Relaxed structures: SnSi5C6

In SnSi5C6, one C atom in 24 (site 6 of 6) was replaced by B or N. All runs used one cell of 48 atoms, in which the atoms and the lattice relaxed.

SnSi5C6 (P3m1), relaxed in r2SCAN (VASP):
{"group": "P3m1", "cell": {"a": 3.16, "c": 15.59}, "sites": [["C", "1a", 0, 0, 0.2053], ["C", "1a", 0, 0, 0.5256], ["C", "1b", "1/3", "2/3", 0.3657], ["C", "1b", "1/3", "2/3", 0.8834], ["C", "1c", "2/3", "1/3", 0.0448], ["C", "1c", "2/3", "1/3", 0.7262], ["Si", "1a", 0, 0, 0.3263], ["Si", "1b", "1/3", "2/3", 0.0049], ["Si", "1b", "1/3", "2/3", 0.4873], ["Si", "1c", "2/3", "1/3", 0.1657], ["Si", "1c", "2/3", "1/3", 0.8442], ["Sn", "1a", 0, 0, 0.6667]]}

B substituting for C (site 6 of 6) in SnSi5C6 (P3m1), 1 in 24, spin-polarized, relaxed in r2SCAN (VASP):
{"group": "P3m1", "cell": {"a": 6.331, "c": 15.666}, "sites": [["B", "1a", 0, 0, 0.0454], ["C", "1a", 0, 0, 0.7269], ["C", "1b", "1/3", "2/3", 0.3677], ["C", "1b", "1/3", "2/3", 0.8828], ["C", "1c", "2/3", "1/3", 0.2053], ["C", "1c", "2/3", "1/3", 0.5257], ["C", "3d", 0.0002, 0.5001, 0.0446], ["C", "3d", 0.0006, 0.5003, 0.7255], ["C", "3d", 0.1664, 0.3329, 0.5257], ["C", "3d", 0.1682, 0.3364, 0.2074], ["C", "3d", 0.3336, 0.1668, 0.3662], ["C", "3d", 0.3368, 0.1684, 0.8819], ["Si", "1a", 0, 0, 0.1687], ["Si", "1a", 0, 0, 0.8457], ["Si", "1b", "1/3", "2/3", 0.005], ["Si", "1b", "1/3", "2/3", 0.4875], ["Si", "1c", "2/3", "1/3", 0.3259], ["Si", "3d", 0.0008, 0.5004, 0.166], ["Si", "3d", 0.1675, 0.335, 0.3269], ["Si", "3d", 0.3335, 0.1668, 0.4868], ["Si", "3d", 0.3378, 0.1689, 0.004], ["Si", "3d", 0.5002, 0.0004, 0.8438], ["Sn", "1c", "2/3", "1/3", 0.6656], ["Sn", "3d", 0.1663, 0.3326, 0.6655]]}

B substituting for C (site 6 of 6) in SnSi5C6 (P3m1), 1 in 24, spin-polarized, relaxed in PBEsol (VASP):
{"group": "P3m1", "cell": {"a": 6.328, "c": 15.659}, "sites": [["B", "1a", 0, 0, 0.0452], ["C", "1a", 0, 0, 0.7268], ["C", "1b", "1/3", "2/3", 0.3679], ["C", "1b", "1/3", "2/3", 0.8827], ["C", "1c", "2/3", "1/3", 0.2052], ["C", "1c", "2/3", "1/3", 0.5258], ["C", "3d", 0.0002, 0.5001, 0.0445], ["C", "3d", 0.0006, 0.5003, 0.7253], ["C", "3d", 0.1664, 0.3328, 0.5259], ["C", "3d", 0.1682, 0.3364, 0.2074], ["C", "3d", 0.3336, 0.1668, 0.3662], ["C", "3d", 0.3368, 0.1684, 0.8818], ["Si", "1a", 0, 0, 0.1687], ["Si", "1a", 0, 0, 0.8461], ["Si", "1b", "1/3", "2/3", 0.005], ["Si", "1b", "1/3", "2/3", 0.4878], ["Si", "1c", "2/3", "1/3", 0.326], ["Si", "3d", 0.0008, 0.5004, 0.166], ["Si", "3d", 0.1675, 0.335, 0.327], ["Si", "3d", 0.3335, 0.1668, 0.487], ["Si", "3d", 0.3379, 0.1689, 0.0041], ["Si", "3d", 0.5002, 0.0004, 0.8439], ["Sn", "1c", "2/3", "1/3", 0.6653], ["Sn", "3d", 0.1663, 0.3325, 0.6651]]}

N substituting for C (site 6 of 6) in SnSi5C6 (P3m1), 1 in 24, spin-polarized, relaxed in r2SCAN (VASP):
{"group": "P3m1", "cell": {"a": 6.313, "c": 15.557}, "sites": [["C", "1a", 0, 0, 0.7263], ["C", "1b", "1/3", "2/3", 0.3643], ["C", "1b", "1/3", "2/3", 0.8845], ["C", "1c", "2/3", "1/3", 0.2049], ["C", "1c", "2/3", "1/3", 0.5255], ["C", "3d", 0.0006, 0.5003, 0.0452], ["C", "3d", 0.1659, 0.3318, 0.2038], ["C", "3d", 0.1668, 0.3336, 0.5252], ["C", "3d", 0.3315, 0.1658, 0.8848], ["C", "3d", 0.3333, 0.1667, 0.3652], ["C", "3d", 0.5, 0.0001, 0.727], ["N", "1a", 0, 0, 0.0457], ["Si", "1a", 0, 0, 0.1668], ["Si", "1a", 0, 0, 0.8439], ["Si", "1b", "1/3", "2/3", 0.0058], ["Si", "1b", "1/3", "2/3", 0.4864], ["Si", "1c", "2/3", "1/3", 0.3259], ["Si", "3d", 0.0001, 0.5, 0.1662], ["Si", "3d", 0.001, 0.5005, 0.8447], ["Si", "3d", 0.1661, 0.3321, 0.3255], ["Si", "3d", 0.3334, 0.1667, 0.4869], ["Si", "3d", 0.3414, 0.1707, 0.005], ["Sn", "1c", "2/3", "1/3", 0.6668], ["Sn", "3d", 0.1669, 0.3338, 0.6665]]}

N substituting for C (site 6 of 6) in SnSi5C6 (P3m1), 1 in 24, spin-polarized, relaxed in PBEsol (VASP):
{"group": "P3m1", "cell": {"a": 6.313, "c": 15.547}, "sites": [["C", "1a", 0, 0, 0.7259], ["C", "1b", "1/3", "2/3", 0.3643], ["C", "1b", "1/3", "2/3", 0.8844], ["C", "1c", "2/3", "1/3", 0.2049], ["C", "1c", "2/3", "1/3", 0.5257], ["C", "3d", 0.0007, 0.5003, 0.0452], ["C", "3d", 0.1659, 0.3318, 0.2037], ["C", "3d", 0.1668, 0.3336, 0.5255], ["C", "3d", 0.3314, 0.1657, 0.8846], ["C", "3d", 0.3333, 0.1667, 0.3652], ["C", "3d", 0.5001, 0.0001, 0.7267], ["N", "1a", 0, 0, 0.0455], ["Si", "1a", 0, 0, 0.1668], ["Si", "1a", 0, 0, 0.8439], ["Si", "1b", "1/3", "2/3", 0.0059], ["Si", "1b", "1/3", "2/3", 0.4865], ["Si", "1c", "2/3", "1/3", 0.326], ["Si", "3d", 0.001, 0.5005, 0.8448], ["Si", "3d", 0.166, 0.3321, 0.3256], ["Si", "3d", 0.3334, 0.1667, 0.4871], ["Si", "3d", 0.3407, 0.1703, 0.0052], ["Si", "3d", 0.5, 0.0001, 0.1664], ["Sn", "1c", "2/3", "1/3", 0.6665], ["Sn", "3d", 0.167, 0.3339, 0.6662]]}
